Relaxed structures: PtCu

Films of PtCu with (10-10) faces were cut to different thicknesses. Each has the bulk's composition, and bare surfaces. Indices refer to the conventional cell of the ordered crystal (R-3m). On the cubic axes of the simpler crystal in which Cu and Pt aren't told apart, (10-10) is of the type {211}. The in-plane lattice was held at the bulk's, and all atoms relaxed.

The (10-10) surface of PtCu (R-3m), 3.9 Å film, relaxed in PBE (GPAW):
10
Lattice="12.9336 0 0 0 2.7439 0 0 0 16.1565" pbc="T T F"
Pt 4.063 1.372 6.874
Cu 1.89 0 7.01
Pt 8.396 0 7.007
Cu 10.585 1.372 7.042
Pt 0 1.372 8.078
Cu 6.467 1.372 8.078
Pt 4.537 0 9.149
Cu 11.043 0 9.146
Cu 2.349 1.372 9.114
Pt 8.87 1.372 9.283
